Sr2NbSnO6 (P4/mmm)

This crystal was modelled from Pb2TiSnO6 (P4/mmm; itself made from BaTiO3 by substitution) by replacing Ti by Nb, then replacing Pb by Sr.

VASP relaxed the cell in PBE, with PBE PAW potentials (O, Sr_sv, Nb_sv, Sn_d), a 520 eV cutoff, Gaussian smearing of 0.1 eV. A copy was also relaxed with the machine-learned potential MACE-MPA-0.

Computing times, on virtual CPUs of a shared server
Method | k-points | One run
PBE (VASP) | 8×8×4 | 3.7 min on 1 CPU
MACE-MPA-0 | n/a | under 1 s on 1 CPU
One run is the wall time to compute the 10-atom cell from scratch, at fixed geometry with those k-points, plus any analysis of its bands, orbitals and charges, which differs between methods.

A machine-learned potential finds that this structure, once disturbed, distorts and gains at least 33 meV per atom. The density of states is a broadened average over interpolated bands, and can be 20% or more from the value at the Fermi level itself.

Tetragonal, P4/mmm (No. 123), with a = 4.112 Å, c = 8.244 Å
O 2g (0, 0, 0.242), 2f (0, 1/2, 0), 2e (0, 1/2, 1/2)
Nb 1a (0, 0, 0)
Sn 1b (0, 0, 1/2)
Sr 2h (1/2, 1/2, 0.250)

At 0 K, MACE-MPA-0 finds a vibration that is very soft or unstable.

Property | PBE | MACE-MPA-0
Formation energy (eV/atom) | −2.495 | −2.613
Volume per atom (Å³) | 13.94 | 13.85
Bulk modulus (GPa) | n/a | 130
Density of states at E_F (states/eV per atom) | 0.29 | n/a

It has no band gap in PBE, and the states at the Fermi level are mainly Nb d.